Relaxed structures: NbMnRh6

In NbMnRh6, one Nb atom in 4 was replaced by Hf or W. All runs used one cell of 32 atoms, in which the atoms and the lattice relaxed.

Hf substituting for Nb in NbMnRh6 (P4/mmm), 1 in 4, spin-polarized, relaxed in r2SCAN:
{"group": "I4/mmm", "cell": {"a": 7.69, "c": 15.376}, "sites": [["Hf", "2a", 0, 0, 0], ["Mn", "4c", 0, 0.5, 0], ["Mn", "4d", 0, 0.5, 0.25], ["Nb", "2b", 0, 0, 0.5], ["Nb", "4e", 0, 0, 0.2485], ["Rh", "8f", 0.25, 0.25, 0.25], ["Rh", "8h", 0.2474, 0.2474, 0.5], ["Rh", "16n", 0, 0.2506, 0.3745], ["Rh", "16n", 0, 0.2544, 0.1263]]}

Hf substituting for Nb in NbMnRh6 (P4/mmm), 1 in 4, spin-polarized, relaxed in PBEsol:
{"group": "I4/mmm", "cell": {"a": 7.624, "c": 15.212}, "sites": [["Hf", "2a", 0, 0, 0], ["Mn", "4c", 0, 0.5, 0], ["Mn", "4d", 0, 0.5, 0.25], ["Nb", "2b", 0, 0, 0.5], ["Nb", "4e", 0, 0, 0.2488], ["Rh", "8f", 0.25, 0.25, 0.25], ["Rh", "8h", 0.2476, 0.2476, 0.5], ["Rh", "16n", 0, 0.253, 0.3744], ["Rh", "16n", 0, 0.2568, 0.1264]]}

W substituting for Nb in NbMnRh6 (P4/mmm), 1 in 4, spin-polarized, relaxed in r2SCAN:
{"group": "I4/mmm", "cell": {"a": 7.668, "c": 15.337}, "sites": [["Mn", "4c", 0, 0.5, 0], ["Mn", "4d", 0, 0.5, 0.25], ["Nb", "2b", 0, 0, 0.5], ["Nb", "4e", 0, 0, 0.2511], ["Rh", "8f", 0.25, 0.25, 0.25], ["Rh", "8h", 0.2477, 0.2477, 0], ["Rh", "16n", 0, 0.2485, 0.124], ["Rh", "16n", 0, 0.2513, 0.3753], ["W", "2a", 0, 0, 0]]}

W substituting for Nb in NbMnRh6 (P4/mmm), 1 in 4, spin-polarized, relaxed in PBEsol:
{"group": "I4/mmm", "cell": {"a": 7.602, "c": 15.189}, "sites": [["Mn", "4c", 0, 0.5, 0], ["Mn", "4d", 0, 0.5, 0.25], ["Nb", "2b", 0, 0, 0.5], ["Nb", "4e", 0, 0, 0.2512], ["Rh", "8f", 0.25, 0.25, 0.25], ["Rh", "8h", 0.2482, 0.2482, 0], ["Rh", "16n", 0, 0.2509, 0.1241], ["Rh", "16n", 0, 0.2539, 0.3754], ["W", "2a", 0, 0, 0]]}
